Relaxed structures: Ti6NO

In Ti6NO, one O atom in 4 was replaced by C or F. All runs used one cell of 32 atoms, in which the atoms and the lattice relaxed.

Ti6NO (R-3), relaxed in HISS:
{"group": "R-3", "cell": {"a": 5.083, "c": 14.322}, "sites": [["N", "3b", 0, 0, 0.5], ["O", "3a", 0, 0, 0], ["Ti", "18f", 0.0028, 0.3465, 0.2493]]}

C substituting for O in Ti6NO (R-3), 1 in 4, relaxed in r2SCAN:
{"group": "R-3", "cell": {"a": 10.268, "c": 14.485}, "sites": [["C", "3a", 0, 0, 0], ["N", "3b", 0, 0, 0.5], ["N", "9d", 0, 0.5, 0.5], ["O", "9e", 0, 0.5, 0], ["Ti", "18f", 0.0014, 0.1666, 0.915], ["Ti", "18f", 0.0015, 0.3265, 0.7509], ["Ti", "18f", 0.0025, 0.8285, 0.7493], ["Ti", "18f", 0.0067, 0.8407, 0.4176]]}

C substituting for O in Ti6NO (R-3), 1 in 4, relaxed in PBEsol:
{"group": "R-3", "cell": {"a": 10.176, "c": 14.387}, "sites": [["C", "3a", 0, 0, 0], ["N", "3b", 0, 0, 0.5], ["N", "9d", 0, 0.5, 0.5], ["O", "9e", 0, 0.5, 0], ["Ti", "18f", 0.0009, 0.1667, 0.9149], ["Ti", "18f", 0.0017, 0.3273, 0.7506], ["Ti", "18f", 0.0023, 0.8291, 0.7493], ["Ti", "18f", 0.0064, 0.8402, 0.4176]]}

C substituting for O in Ti6NO (R-3), 1 in 4, relaxed in HSE06:
{"group": "R-3", "cell": {"a": 10.214, "c": 14.426}, "sites": [["C", "3a", 0, 0, 0], ["N", "3b", 0, 0, 0.5], ["N", "9d", 0, 0.5, 0.5], ["O", "9e", 0, 0.5, 0], ["Ti", "18f", 0.0015, 0.1663, 0.9149], ["Ti", "18f", 0.0017, 0.3261, 0.7512], ["Ti", "18f", 0.0023, 0.828, 0.7496], ["Ti", "18f", 0.0071, 0.8409, 0.418]]}

C substituting for O in Ti6NO (R-3), 1 in 4, relaxed in HISS:
{"group": "R-3", "cell": {"a": 10.183, "c": 14.374}, "sites": [["C", "3a", 0, 0, 0], ["N", "3b", 0, 0, 0.5], ["N", "9d", 0, 0.5, 0.5], ["O", "9e", 0, 0.5, 0], ["Ti", "18f", 0.0016, 0.1661, 0.9149], ["Ti", "18f", 0.0017, 0.3264, 0.7516], ["Ti", "18f", 0.0021, 0.8281, 0.7499], ["Ti", "18f", 0.0068, 0.8406, 0.4182]]}

F substituting for O in Ti6NO (R-3), 1 in 4, relaxed in r2SCAN:
{"group": "R-3", "cell": {"a": 10.278, "c": 14.448}, "sites": [["F", "3a", 0, 0, 0], ["N", "3b", 0, 0, 0.5], ["N", "9d", 0, 0.5, 0.5], ["O", "9e", 0, 0.5, 0], ["Ti", "18f", 0.0004, 0.8279, 0.7508], ["Ti", "18f", 0.0029, 0.3292, 0.7494], ["Ti", "18f", 0.0041, 0.1725, 0.9135], ["Ti", "18f", 0.0067, 0.8405, 0.4177]]}

F substituting for O in Ti6NO (R-3), 1 in 4, relaxed in PBEsol:
{"group": "R-3", "cell": {"a": 10.186, "c": 14.356}, "sites": [["F", "3a", 0, 0, 0], ["N", "3b", 0, 0, 0.5], ["N", "9d", 0, 0.5, 0.5], ["O", "9e", 0, 0.5, 0], ["Ti", "18f", 0.0002, 0.8283, 0.7507], ["Ti", "18f", 0.0028, 0.3296, 0.7495], ["Ti", "18f", 0.0036, 0.1725, 0.9136], ["Ti", "18f", 0.0061, 0.8398, 0.4176]]}

F substituting for O in Ti6NO (R-3), 1 in 4, relaxed in HSE06:
{"group": "R-3", "cell": {"a": 10.227, "c": 14.384}, "sites": [["F", "3a", 0, 0, 0], ["N", "3b", 0, 0, 0.5], ["N", "9d", 0, 0.5, 0.5], ["O", "9e", 0, 0.5, 0], ["Ti", "18f", 0.0006, 0.8277, 0.751], ["Ti", "18f", 0.0028, 0.3289, 0.7494], ["Ti", "18f", 0.0044, 0.1726, 0.9131], ["Ti", "18f", 0.0071, 0.8409, 0.4178]]}

F substituting for O in Ti6NO (R-3), 1 in 4, relaxed in HISS:
{"group": "R-3", "cell": {"a": 10.197, "c": 14.327}, "sites": [["F", "3a", 0, 0, 0], ["N", "3b", 0, 0, 0.5], ["N", "9d", 0, 0.5, 0.5], ["O", "9e", 0, 0.5, 0], ["Ti", "18f", 0.0008, 0.828, 0.7511], ["Ti", "18f", 0.0028, 0.3292, 0.7494], ["Ti", "18f", 0.0042, 0.1724, 0.9131], ["Ti", "18f", 0.0068, 0.8408, 0.4178]]}
